Relaxed structures: Ba2CuZn

Films of Ba2CuZn were cut with (010) or (110) faces. Each has the bulk's composition, and bare surfaces. Indices refer to the conventional cell of the ordered crystal (Amm2). The in-plane lattice was held at the bulk's, and all atoms relaxed.

Ba2CuZn (Amm2), relaxed in PBEsol:
{"group": "Amm2", "cell": {"a": 4.545, "b": 4.648, "c": 12.119}, "sites": [["Ba", "2a", 0, 0, 0.0009], ["Ba", "2b", 0.5, 0, 0.7191], ["Cu", "2a", 0, 0, 0.3151], ["Zn", "2b", 0.5, 0, 0.4117]]}

The (010) surface of Ba2CuZn (Amm2), 14.0 Å film, relaxed in r2SCAN:
24
Lattice="4.6231 0 0 0 12.4133 0 0 0 24.6486" pbc="T T F"
Ba 0 5.805 6.296
Zn 2.312 1.411 6.536
Ba 2.312 9.765 6.452
Cu 0 2.407 6.766
Cu 0 8.34 8.45
Zn 2.312 7.21 8.5
Ba 0 0.105 8.803
Ba 2.312 3.523 8.966
Ba 0 6.246 11.035
Ba 2.312 9.661 10.981
Zn 2.312 1.11 11.256
Cu 0 2.258 11.285
Zn 2.312 7.317 13.392
Cu 0 8.464 13.364
Ba 0 0.04 13.613
Ba 2.312 3.454 13.667
Ba 2.312 9.729 15.683
Ba 0 6.312 15.845
Zn 2.312 1.003 16.148
Cu 0 2.133 16.199
Cu 0 8.613 17.883
Zn 2.312 7.618 18.113
Ba 2.312 3.558 18.197
Ba 0 12.012 18.352

The (010) surface of Ba2CuZn (Amm2), 14.0 Å film, relaxed in PBEsol:
24
Lattice="4.544 0 0 0 12.1252 0 0 0 24.6486" pbc="T T F"
Ba 0 5.711 6.466
Ba 2.272 9.556 6.573
Zn 2.272 1.307 6.662
Cu 0 2.355 6.901
Zn 2.272 7.05 8.619
Cu 0 8.213 8.563
Ba 0 0.062 8.889
Ba 2.272 3.437 9.031
Ba 2.272 9.445 11.031
Ba 0 6.077 11.074
Zn 2.272 1.053 11.275
Cu 0 2.234 11.298
Zn 2.272 7.116 13.374
Cu 0 8.296 13.35
Ba 0 0.014 13.575
Ba 2.272 3.382 13.618
Ba 2.272 9.5 15.617
Ba 0 6.124 15.76
Zn 2.272 0.987 16.03
Cu 0 2.15 16.086
Cu 0 8.418 17.748
Zn 2.272 7.37 17.987
Ba 2.272 3.493 18.075
Ba 0 11.774 18.182

The (110) surface of Ba2CuZn (Amm2), 9.8 Å film, relaxed in r2SCAN:
24
Lattice="6.6464 0 0 0 12.4133 0 0 0 21.1282" pbc="T T F"
Ba 1.563 3.488 6.404
Ba 4.894 6.232 6.363
Zn 1.687 7.04 6.785
Cu 5.038 2.692 6.853
Ba 3.336 0.035 7.876
Ba 6.642 9.664 8.046
Zn 6.605 1.167 8.104
Cu 3.283 8.349 8.176
Cu 1.598 2.242 9.696
Ba 4.76 3.541 9.82
Zn 4.89 7.289 9.76
Ba 1.446 6.104 9.874
Ba 3.243 9.748 11.308
Ba 6.557 12.311 11.254
Zn 3.113 1.082 11.368
Cu 6.406 8.448 11.432
Cu 4.72 2.142 12.952
Zn 1.398 7.374 13.024
Ba 1.361 3.458 13.082
Ba 4.667 6.241 13.252
Zn 6.316 0.833 14.344
Cu 2.965 8.898 14.275
Ba 6.44 9.694 14.724
Ba 3.11 0.025 14.765

The (110) surface of Ba2CuZn (Amm2), 9.8 Å film, relaxed in PBEsol:
24
Lattice="6.5003 0 0 0 12.1252 0 0 0 21.1282" pbc="T T F"
Ba 1.521 3.394 6.511
Ba 4.771 6.075 6.475
Zn 1.607 6.905 6.815
Cu 4.86 2.635 6.903
Ba 3.197 12.122 7.973
Zn 6.408 1.092 8.149
Cu 3.187 8.227 8.217
Ba 6.438 9.454 8.158
Cu 1.545 2.221 9.711
Ba 4.668 3.453 9.83
Zn 4.763 7.085 9.784
Ba 1.419 5.96 9.856
Zn 3.064 1.023 11.344
Ba 3.159 9.515 11.298
Ba 6.409 12.023 11.272
Cu 6.282 8.284 11.417
Cu 4.64 2.164 12.911
Ba 1.389 3.392 12.97
Zn 1.419 7.155 12.979
Ba 4.63 6.06 13.155
Cu 2.967 8.697 14.225
Zn 6.221 0.843 14.313
Ba 6.307 9.456 14.617
Ba 3.057 0.013 14.653
